Crystal record: HfCoVSi2 (I-4m2)

This crystal was derived from HfCoNiSi2 (I-4m2; itself made from Co2HfSi2 by substitution) by replacing Ni by V.

PBEsol: plane-wave DFT (VASP), gave the structure
SevenNet-0: machine-learned potential, relaxed for itself
LDA: plane-wave DFT (Quantum ESPRESSO), at the PBEsol geometry

Computing times, on virtual CPUs of a shared server
Method | k-points | One run
PBEsol (VASP) | 11×11×11 | not given
LDA (Quantum ESPRESSO) | 11×11×11 | 8.4 min on 4 CPUs
SevenNet-0 | n/a | under 1 s on 1 CPU
One run is the wall time to compute the 5-atom cell from scratch, at fixed geometry with those k-points, plus any analysis of its bands, orbitals and charges, which differs between methods.

The density of states is a broadened average over interpolated bands, and can be 20% or more from the value at the Fermi level itself. Bulk HfCoVSi2 was computed with parallel spins. At its relaxed geometry under PBEsol, one antiparallel start ends within 15 meV per magnetic atom, so the true order is left open.

The crystal is tetragonal (I-4m2). Its primitive cell in extended XYZ format, in Å:
5
Lattice="-1.853 1.853 5.145 1.853 -1.853 5.145 1.853 1.853 -5.145" pbc="T T T"
Si 0 0 3.998
Si 0 0 6.292
Co 1.853 0 2.573
V 0 1.853 2.573
Hf 0 0 0

At 0 K, SevenNet-0 finds almost no stiffness against one strain.

Formation energy (eV/atom): PBEsol gives −0.560, SevenNet-0 gives −0.664
Spin moment per atom (μB): PBEsol gives 0.35, LDA gives 0.31
Volume per atom (Å³): PBEsol gives 14.13, SevenNet-0 gives 14.39
Density of states at E_F (states/eV per atom): PBEsol gives 0.62, LDA gives 0.69

It has no band gap in PBEsol, and the states at the Fermi level are mainly V d and Co d.